Computed properties of Th3Co3SnPb2 (Amm2)

Th3Co3SnPb2 was built from ThCoSn (P-62m) by replacing 66.7% of the Sn by Pb in an ordered pattern.

Structure relaxed by r2SCAN in our DFT code. Also run on that structure: AM05 (VASP). Relaxed separately: PBEsol (our DFT code) and the machine-learned potential PET-OMat-S.

Computing times, on virtual CPUs of a shared Intel Xeon (Granite Rapids) server
Method | k-points | One run
r2SCAN (our DFT code) | 6×6×9 | 2.7 min on 4 CPUs
r2SCAN (VASP) | 6×6×9 | not given
PBEsol (our DFT code) | 6×6×9 | 2.5 min on 2 CPUs
AM05 (VASP) | 6×6×9 | not given
r2SCAN (our DFT code, second run) | 6×6×9 | 3.7 min on 2 CPUs
PET-OMat-S | n/a | under 1 s on 1 CPU
One run is the wall time to compute the 9-atom cell from scratch, at fixed geometry with those k-points, plus any analysis of its bands, orbitals and charges, which differs between methods.

The properties listed below are for a state with no moment on Co. The density of states is a broadened average over interpolated bands, and can be 20% or more from the value at the Fermi level itself. The k-mesh alone can make changes of about 3% in the density of states, so its trend here is hardly resolved.

The crystal is orthorhombic (Amm2). Its primitive cell in fractional coordinates:
a, b, c = 7.49, 7.411, 4.046 Å; α, β, γ = 90°, 90°, 119.66°
Co 0.3226 0.6474 0
Co 0 0.0139 0.5
Co 0.6774 0.3248 0
Pb 0.747 0.7477 0
Pb 0.253 0.0007 0
Sn 0 0.2503 0
Th 0 0.5851 0.5
Th 0.402 0.4161 0.5
Th 0.598 0.014 0.5

Formation energy (eV/atom): r2SCAN gives −0.314, PBEsol gives −0.396, PET-OMat-S gives −0.355
Volume per atom (Å³): r2SCAN gives 21.69, PBEsol gives 21.02, PET-OMat-S gives 21.98
Bulk modulus (GPa): PET-OMat-S gives 101
Density of states within 0.4 eV of E_F (states/eV per atom): r2SCAN gives 0.44, PBEsol gives 0.51, AM05 gives 0.54

It has no band gap in r2SCAN.

At 0 K, PET-OMat-S finds no imaginary vibration in a supercell of 18 atoms. Its r2SCAN energy of mixing from ThCoSn and ThCoPb in the P-62m structure is −5 meV/atom.